Relaxed structures: La5AuSn2

Films of La5AuSn2 were cut with (010) or (100) faces. Each has the bulk's composition, and bare surfaces. Indices refer to the conventional cell of the ordered crystal (Pbam). The in-plane lattice was held at the bulk's, and all atoms relaxed.

The (010) surface of La5AuSn2 (Pbam), 12.8 Å film, relaxed in r2SCAN:
16
Lattice="4.8824 0 0 0 8.3558 0 0 0 24.9456" pbc="T T F"
La 0 6.829 6.629
Sn 2.441 4.885 7.195
La 2.441 1.752 8.419
Au 0 0.197 9.083
La 0 3.897 9.192
La 2.441 6.831 10.011
Sn 2.441 3.589 11.475
La 0 1.265 12.013
La 0 5.443 12.933
Sn 2.441 7.767 13.47
La 2.441 2.653 14.935
La 0 8.075 15.753
Au 0 4.375 15.863
La 2.441 5.93 16.527
Sn 2.441 0.707 17.75
La 0 2.651 18.317

The (010) surface of La5AuSn2 (Pbam), 12.8 Å film, relaxed in PBEsol:
16
Lattice="4.8719 0 0 0 8.0912 0 0 0 24.9456" pbc="T T F"
La 0 6.652 6.732
Sn 2.436 4.749 7.268
La 2.436 1.702 8.494
Au 0 0.196 9.182
La 0 3.737 9.217
La 2.436 6.598 10.088
Sn 2.436 3.456 11.472
La 0 1.229 12.062
La 0 5.275 12.884
Sn 2.436 7.501 13.474
La 2.436 2.552 14.858
La 0 7.782 15.728
Au 0 4.242 15.764
La 2.436 5.747 16.452
Sn 2.436 0.704 17.678
La 0 2.607 18.213

The (100) surface of La5AuSn2 (Pbam), 12.1 Å film, relaxed in r2SCAN:
24
Lattice="13.0223 0 0 0 4.8824 0 0 0 24.1512" pbc="T T F"
La 11.685 2.441 6.365
La 2.636 0 6.799
La 6.517 0 7.475
Sn 8.681 2.441 7.498
Au 12.858 0 7.797
Sn 4.28 2.441 8.292
La 10.161 0 9.289
La 0.732 2.441 9.396
La 7.295 2.441 10.481
La 3.738 0 10.665
Sn 10.765 2.441 11.598
La 0 0 12.076
Au 6.511 0 12.076
Sn 2.257 2.441 12.553
La 9.284 0 13.486
La 5.727 2.441 13.67
La 12.291 2.441 14.755
La 2.862 0 14.862
Sn 8.743 2.441 15.859
Au 0.164 0 16.354
La 6.506 0 16.676
Sn 4.341 2.441 16.653
La 10.386 0 17.352
La 1.337 2.441 17.786

The (100) surface of La5AuSn2 (Pbam), 12.1 Å film, relaxed in PBEsol:
24
Lattice="12.7621 0 0 0 4.8719 0 0 0 24.1512" pbc="T T F"
La 11.516 2.436 6.558
La 2.654 0 6.963
La 6.354 0 7.603
Sn 8.501 2.436 7.562
Au 12.656 0 7.973
Sn 4.233 2.436 8.447
La 9.95 0 9.334
La 0.764 2.436 9.544
La 7.177 2.436 10.518
La 3.647 0 10.713
Sn 10.536 2.436 11.563
La 0 0 12.076
Au 6.381 0 12.076
Sn 2.226 2.436 12.588
La 9.115 0 13.439
La 5.585 2.436 13.633
La 11.999 2.436 14.607
La 2.812 0 14.817
Sn 8.529 2.436 15.704
Au 0.106 0 16.178
La 6.408 0 16.548
Sn 4.261 2.436 16.59
La 10.108 0 17.188
La 1.246 2.436 17.594
